Crystal record: BaIrPtS4O2 (C2)

This crystal was built from BaIrPtO6 (P312) by replacing 66.7% of the O by S in an ordered pattern.

r2SCAN: meta-GGA DFT (VASP), gave the structure
PBEsol: plane-wave DFT (Quantum ESPRESSO), relaxed for itself
SevenNet-0: machine-learned potential, relaxed for itself

Computing times, on virtual CPUs of a shared AMD EPYC server
Method | k-points | One run
r2SCAN (VASP) | 7×7×6 | not given
r2SCAN (GPAW) | 7×7×6 | 10 min on 8 CPUs
PBEsol (Quantum ESPRESSO) | 7×7×6 | not given
OFR2 (VASP) | 7×7×6 | not given
SCAN (VASP) | 7×7×6 | not given
SevenNet-0 | n/a | under 1 s on 1 CPU
One run is the wall time to compute the 9-atom cell from scratch, at fixed geometry with those k-points, plus any analysis of its bands, orbitals and charges, which differs between methods.

The formation energy's elemental references include the S8 molecule. The density of states is a broadened average over interpolated bands, and can be 20% or more from the value at the Fermi level itself.

data_BaIrPtS4O2
_symmetry_space_group_name_H-M 'C2'
_symmetry_Int_Tables_number 5
_cell_length_a 5.589
_cell_length_b 10.464
_cell_length_c 6.396
_cell_angle_alpha 90
_cell_angle_beta 97.59
_cell_angle_gamma 90
loop_
_atom_site_label
_atom_site_fract_x
_atom_site_fract_y
_atom_site_fract_z
S1 0.1491 0.7998 0.2565
S2 0.1077 0.4874 0.2967
O1 0.181 0.1849 0.3455
Ba1 0 0.0805 0
Ir1 0 0.6527 0.5
Pt1 0 0.3226 0.5

Formation energy (eV/atom): r2SCAN gives −0.844, PBEsol gives −0.768, SevenNet-0 gives −0.723
Volume per atom (Å³): r2SCAN gives 20.60, PBEsol gives 20.04, SevenNet-0 gives 20.61
Bulk modulus (GPa): SevenNet-0 gives 38
Density of states within 0.4 eV of E_F (states/eV per atom): r2SCAN gives 0.64, PBEsol gives 0.67

It has no band gap in r2SCAN, and the states at the Fermi level are mainly Ir d and S p.

At 0 K, SevenNet-0 finds a vibration that is very soft or unstable.